Relaxed structures: Sr2HfRuO6

In Sr2HfRuO6 at 10 GPa, every Hf atom was replaced by Ti or Zr. Each began in the structure of Sr2HfRuO6, and the atoms and the lattice relaxed at 10 GPa within its symmetry.

Sr2HfRuO6 (P4/mmm), at 10 GPa, relaxed in r2SCAN (VASP):
{"group": "P4/mmm", "cell": {"a": 3.948, "c": 7.944}, "sites": [["Hf", "1a", 0, 0, 0], ["O", "2e", 0, 0.5, 0.5], ["O", "2f", 0, 0.5, 0], ["O", "2g", 0, 0, 0.2541], ["Ru", "1b", 0, 0, 0.5], ["Sr", "2h", 0.5, 0.5, 0.2576]]}

Sr2TiRuO6 (P4/mmm), at 10 GPa, spin-polarized, relaxed in PBE (VASP):
{"group": "P4/mmm", "cell": {"a": 3.866, "c": 7.804}, "sites": [["O", "2e", 0, 0.5, 0.5], ["O", "2f", 0, 0.5, 0], ["O", "2g", 0, 0, 0.2461], ["Ru", "1b", 0, 0, 0.5], ["Sr", "2h", 0.5, 0.5, 0.2455], ["Ti", "1a", 0, 0, 0]]}

Sr2TiRuO6 (P4/mmm), at 10 GPa, spin-polarized, relaxed in r2SCAN (VASP) (doubtful):
{"group": "P4/mmm", "cell": {"a": 3.863, "c": 7.743}, "sites": [["O", "2e", 0, 0.5, 0.5], ["O", "2f", 0, 0.5, 0], ["O", "2g", 0, 0, 0.2466], ["Ru", "1b", 0, 0, 0.5], ["Sr", "2h", 0.5, 0.5, 0.2468], ["Ti", "1a", 0, 0, 0]]}

Sr2ZrRuO6 (P4/mmm), at 10 GPa, spin-polarized, relaxed in PBE (VASP):
{"group": "P4/mmm", "cell": {"a": 4.0, "c": 8.001}, "sites": [["O", "2e", 0, 0.5, 0.5], ["O", "2f", 0, 0.5, 0], ["O", "2g", 0, 0, 0.2563], ["Ru", "1b", 0, 0, 0.5], ["Sr", "2h", 0.5, 0.5, 0.2588], ["Zr", "1a", 0, 0, 0]]}

Sr2ZrRuO6 (P4/mmm), at 10 GPa, spin-polarized, relaxed in r2SCAN (VASP):
{"group": "P4/mmm", "cell": {"a": 3.982, "c": 7.963}, "sites": [["O", "2e", 0, 0.5, 0.5], ["O", "2f", 0, 0.5, 0], ["O", "2g", 0, 0, 0.2565], ["Ru", "1b", 0, 0, 0.5], ["Sr", "2h", 0.5, 0.5, 0.2591], ["Zr", "1a", 0, 0, 0]]}
